Relaxed structures: Ag2CuSn

Hydrostatic pressure was applied to Ag2CuSn. The atoms and the lattice relaxed at each pressure.

Ag2CuSn (P3m1), unstable to distortion according to a learned potential, relaxed in r2SCAN (VASP):
{"group": "P3m1", "cell": {"a": 3.066, "c": 8.906}, "sites": [["Ag", "1a", 0, 0, 0.2616], ["Ag", "1b", "1/3", "2/3", 0.5171], ["Cu", "1a", 0, 0, 0.7421], ["Sn", "1b", "1/3", "2/3", 0.9792]]}

Ag2CuSn (P3m1), unstable to distortion according to a learned potential, relaxed in PBEsol (VASP):
{"group": "P3m1", "cell": {"a": 3.031, "c": 8.811}, "sites": [["Ag", "1a", 0, 0, 0.2605], ["Ag", "1b", "1/3", "2/3", 0.5158], ["Cu", "1a", 0, 0, 0.7421], ["Sn", "1b", "1/3", "2/3", 0.9816]]}

Ag2CuSn (P3m1), at 5 GPa, relaxed in r2SCAN (VASP):
{"group": "P3m1", "cell": {"a": 3.008, "c": 8.79}, "sites": [["Ag", "1a", 0, 0, 0.26], ["Ag", "1b", "1/3", "2/3", 0.5164], ["Cu", "1a", 0, 0, 0.7429], ["Sn", "1b", "1/3", "2/3", 0.9807]]}

Ag2CuSn (P3m1), at 5 GPa, relaxed in PBEsol (VASP):
{"group": "P3m1", "cell": {"a": 2.977, "c": 8.713}, "sites": [["Ag", "1a", 0, 0, 0.2594], ["Ag", "1b", "1/3", "2/3", 0.5153], ["Cu", "1a", 0, 0, 0.7428], ["Sn", "1b", "1/3", "2/3", 0.9825]]}

Ag2CuSn (P3m1), at 10 GPa, relaxed in r2SCAN (VASP):
{"group": "P3m1", "cell": {"a": 2.961, "c": 8.704}, "sites": [["Ag", "1a", 0, 0, 0.2591], ["Ag", "1b", "1/3", "2/3", 0.516], ["Cu", "1a", 0, 0, 0.7434], ["Sn", "1b", "1/3", "2/3", 0.9816]]}

Ag2CuSn (P3m1), at 10 GPa, relaxed in PBEsol (VASP):
{"group": "P3m1", "cell": {"a": 2.935, "c": 8.632}, "sites": [["Ag", "1a", 0, 0, 0.2586], ["Ag", "1b", "1/3", "2/3", 0.5151], ["Cu", "1a", 0, 0, 0.7433], ["Sn", "1b", "1/3", "2/3", 0.983]]}

Ag2CuSn (P3m1), at 20 GPa, relaxed in r2SCAN (VASP):
{"group": "P3m1", "cell": {"a": 2.896, "c": 8.554}, "sites": [["Ag", "1a", 0, 0, 0.258], ["Ag", "1b", "1/3", "2/3", 0.5155], ["Cu", "1a", 0, 0, 0.744], ["Sn", "1b", "1/3", "2/3", 0.9825]]}

Ag2CuSn (P3m1), at 20 GPa, relaxed in PBEsol (VASP):
{"group": "P3m1", "cell": {"a": 2.874, "c": 8.487}, "sites": [["Ag", "1a", 0, 0, 0.2576], ["Ag", "1b", "1/3", "2/3", 0.5148], ["Cu", "1a", 0, 0, 0.744], ["Sn", "1b", "1/3", "2/3", 0.9836]]}
